Relaxed structures: TiW2N3

In TiW2N3, every Ti atom was replaced by Zr, Ru or Hf. Each began in the structure of TiW2N3, and the atoms and the lattice relaxed within its symmetry.

TiW2N3 (R32), relaxed in r2SCAN (our DFT code):
{"group": "R32", "cell": {"a": 4.947, "c": 16.82}, "sites": [["N", "9d", 0, 0.333, 0], ["N", "9e", 0, 0.3344, 0.5], ["Ti", "6c", 0, 0, 0.0821], ["W", "6c", 0, 0, 0.2486], ["W", "6c", 0, 0, 0.4165]]}

TiW2N3 (R32), relaxed in PBEsol (our DFT code):
{"group": "R32", "cell": {"a": 4.923, "c": 16.742}, "sites": [["N", "9d", 0, 0.3327, 0], ["N", "9e", 0, 0.3346, 0.5], ["Ti", "6c", 0, 0, 0.0821], ["W", "6c", 0, 0, 0.2485], ["W", "6c", 0, 0, 0.4165]]}

TiW2N3 (R32), relaxed in OFR2 (VASP):
{"group": "R32", "cell": {"a": 4.945, "c": 16.831}, "sites": [["N", "9d", 0, 0.3315, 0], ["N", "9e", 0, 0.3351, 0.5], ["Ti", "6c", 0, 0, 0.0821], ["W", "6c", 0, 0, 0.2486], ["W", "6c", 0, 0, 0.4165]]}

ZrW2N3 (R32), relaxed in PBEsol (our DFT code):
{"group": "R32", "cell": {"a": 5.063, "c": 17.172}, "sites": [["N", "9d", 0, 0.3485, 0], ["N", "9e", 0, 0.3262, 0.5], ["W", "6c", 0, 0, 0.2493], ["W", "6c", 0, 0, 0.417], ["Zr", "6c", 0, 0, 0.083]]}

ZrW2N3 (R32), relaxed in OFR2 (VASP):
{"group": "R32", "cell": {"a": 5.085, "c": 17.257}, "sites": [["N", "9d", 0, 0.3469, 0], ["N", "9e", 0, 0.3267, 0.5], ["W", "6c", 0, 0, 0.2494], ["W", "6c", 0, 0, 0.417], ["Zr", "6c", 0, 0, 0.0831]]}

RuW2N3 (R32), unstable to distortion according to a learned potential, relaxed in PBEsol (our DFT code):
{"group": "R32", "cell": {"a": 4.918, "c": 17.147}, "sites": [["N", "9d", 0, 0.3566, 0], ["N", "9e", 0, 0.3258, 0.5], ["Ru", "6c", 0, 0, 0.0718], ["W", "6c", 0, 0, 0.2462], ["W", "6c", 0, 0, 0.4166]]}

RuW2N3 (R32), unstable to distortion according to a learned potential, relaxed in OFR2 (VASP):
{"group": "R32", "cell": {"a": 4.937, "c": 17.26}, "sites": [["N", "9d", 0, 0.3564, 0], ["N", "9e", 0, 0.3262, 0.5], ["Ru", "6c", 0, 0, 0.0713], ["W", "6c", 0, 0, 0.2461], ["W", "6c", 0, 0, 0.4167]]}

HfW2N3 (R32), relaxed in r2SCAN (our DFT code):
{"group": "R32", "cell": {"a": 5.066, "c": 17.222}, "sites": [["Hf", "6c", 0, 0, 0.0834], ["N", "9d", 0, 0.3416, 0], ["N", "9e", 0, 0.3298, 0.5], ["W", "6c", 0, 0, 0.2496], ["W", "6c", 0, 0, 0.417]]}

HfW2N3 (R32), relaxed in PBEsol (our DFT code):
{"group": "R32", "cell": {"a": 5.04, "c": 17.154}, "sites": [["Hf", "6c", 0, 0, 0.0831], ["N", "9d", 0, 0.343, 0], ["N", "9e", 0, 0.3293, 0.5], ["W", "6c", 0, 0, 0.2493], ["W", "6c", 0, 0, 0.4169]]}

HfW2N3 (R32), relaxed in OFR2 (VASP):
{"group": "R32", "cell": {"a": 5.057, "c": 17.213}, "sites": [["Hf", "6c", 0, 0, 0.0833], ["N", "9d", 0, 0.3399, 0], ["N", "9e", 0, 0.3306, 0.5], ["W", "6c", 0, 0, 0.2494], ["W", "6c", 0, 0, 0.4169]]}

ZrW2N3 (R32), held on the lattice of TiW2N3, relaxed in r2SCAN (our DFT code):
{"group": "R32", "cell": {"a": 4.947, "c": 16.82}, "sites": [["N", "9d", 0, 0.3484, 0], ["N", "9e", 0, 0.3268, 0.5], ["W", "6c", 0, 0, 0.2491], ["W", "6c", 0, 0, 0.4169], ["Zr", "6c", 0, 0, 0.0827]]}

ZrW2N3 (R32), held on the lattice of TiW2N3, relaxed in PBEsol (our DFT code):
{"group": "R32", "cell": {"a": 4.923, "c": 16.742}, "sites": [["N", "9d", 0, 0.349, 0], ["N", "9e", 0, 0.327, 0.5], ["W", "6c", 0, 0, 0.2489], ["W", "6c", 0, 0, 0.4169], ["Zr", "6c", 0, 0, 0.0826]]}

ZrW2N3 (R32), held on the lattice of TiW2N3, relaxed in OFR2 (VASP):
{"group": "R32", "cell": {"a": 4.945, "c": 16.831}, "sites": [["N", "9d", 0, 0.3474, 0], ["N", "9e", 0, 0.3274, 0.5], ["W", "6c", 0, 0, 0.249], ["W", "6c", 0, 0, 0.4169], ["Zr", "6c", 0, 0, 0.0827]]}
